Cubic MnCoCuPb from first principles

The starting structure is that of Ni2MnIn (Fm-3m), with In replaced by Pb and Ni replaced by equal parts of Co and Cu in one ordered arrangement.

We optimised the atoms and lattice with plane-wave PBE in GPAW, keeping the symmetry. We then ran r2SCAN (GPAW) on the result. For comparison we relaxed it with the machine-learned potential MACE-MPA-0.

Computing times, on virtual CPUs of a shared server
Method | k-points | One run
PBE (GPAW) | 10×10×10 | 1.7 min on 4 CPUs
r2SCAN (GPAW) | 10×10×10 | 5.7 min on 4 CPUs
MACE-MPA-0 | n/a | under 1 s on 1 CPU
One run is the wall time to compute the 4-atom cell from scratch, at fixed geometry with those k-points, plus any analysis of its bands, orbitals and charges, which differs between methods.

A machine-learned potential finds that this structure, once disturbed, distorts and gains at least 31 meV per atom. The density of states is a broadened average over interpolated bands, and can be 20% or more from the value at the Fermi level itself. The formation energy's elemental references include antiferromagnetic fcc Mn. Bulk MnCoCuPb was computed with parallel spins. At its relaxed geometry under PBE, one antiparallel start ends within 15 meV per magnetic atom, so the true order is left open.

{"space_group": "F-43m (No. 216)", "abc_angstrom": [6.227, 6.227, 6.227], "angles": [90, 90, 90], "sites": [["Mn", "4b", 0, 0, 0.5], ["Co", "4c", 0.25, 0.25, 0.25], ["Cu", "4d", 0.25, 0.25, 0.75], ["Pb", "4a", 0, 0, 0]]}

At 0 K, MACE-MPA-0 finds it unstable, with imaginary vibration in a supercell of 32 atoms (down to 35i cm⁻¹). In PBE it is unstable against its elements.

Property | PBE | MACE-MPA-0 | r2SCAN
Formation energy (eV/atom) | 0.346 | 0.311 | n/a
Spin moment per atom (μB) | 1.12 | n/a | 1.40
Volume per atom (Å³) | 15.09 | 15.15 | n/a
Bulk modulus (GPa) | n/a | 122 | n/a
Density of states at E_F (states/eV per atom) | 0.89 | n/a | 0.54

It has no band gap in PBE, and the states at the Fermi level are mainly Co d and Mn d. Local-orbital PBE in the program CP2K has no result, as it didn't converge within the allowed steps.